Relaxed structures: LaNi3Cu2

In LaNi3Cu2, a fraction x of the Ni atoms was replaced by Co. Every composition used one cell of 12 atoms with 6 of these sites, and the atoms and the lattice relaxed.

La2CoNi5Cu4 (Cmmm), spin-polarized, relaxed in PBEsol:
{"group": "Cmmm", "cell": {"a": 5.018, "b": 8.627, "c": 7.843}, "sites": [["Co", "2c", 0, 0.5, 0.5], ["Cu", "8n", 0, 0.3347, 0.2497], ["La", "4k", 0, 0, 0.2502], ["Ni", "2b", 0, 0.5, 0], ["Ni", "4e", 0.25, 0.25, 0], ["Ni", "4f", 0.25, 0.25, 0.5]]}

LaCo2NiCu2 (Cccm), spin-polarized, relaxed in PBEsol:
{"group": "Cccm", "cell": {"a": 5.034, "b": 8.533, "c": 7.903}, "sites": [["Co", "4d", 0, 0.5, 0], ["Co", "4f", 0.25, 0.25, 0.5], ["Cu", "8h", 0, 0.3347, 0.25], ["La", "4a", 0, 0, 0.25], ["Ni", "4e", 0.25, 0.25, 0]]}

La2Co5NiCu4 (Cmmm), spin-polarized, relaxed in PBEsol:
{"group": "Cmmm", "cell": {"a": 4.907, "b": 8.702, "c": 7.964}, "sites": [["Co", "2b", 0, 0.5, 0], ["Co", "4e", 0.25, 0.25, 0], ["Co", "4f", 0.25, 0.25, 0.5], ["Cu", "8n", 0, 0.332, 0.2509], ["La", "4k", 0, 0, 0.2523], ["Ni", "2c", 0, 0.5, 0.5]]}

LaCo3Cu2 (P6/mmm), spin-polarized, relaxed in r2SCAN:
{"group": "P6/mmm", "cell": {"a": 4.98, "c": 4.176}, "sites": [["Co", "3g", 0, 0.5, 0.5], ["Cu", "2c", "1/3", "2/3", 0], ["La", "1a", 0, 0, 0]]}

LaCo3Cu2 (P6/mmm), spin-polarized, relaxed in PBEsol:
{"group": "P6/mmm", "cell": {"a": 4.949, "c": 4.017}, "sites": [["Co", "3g", 0, 0.5, 0.5], ["Cu", "2c", "1/3", "2/3", 0], ["La", "1a", 0, 0, 0]]}
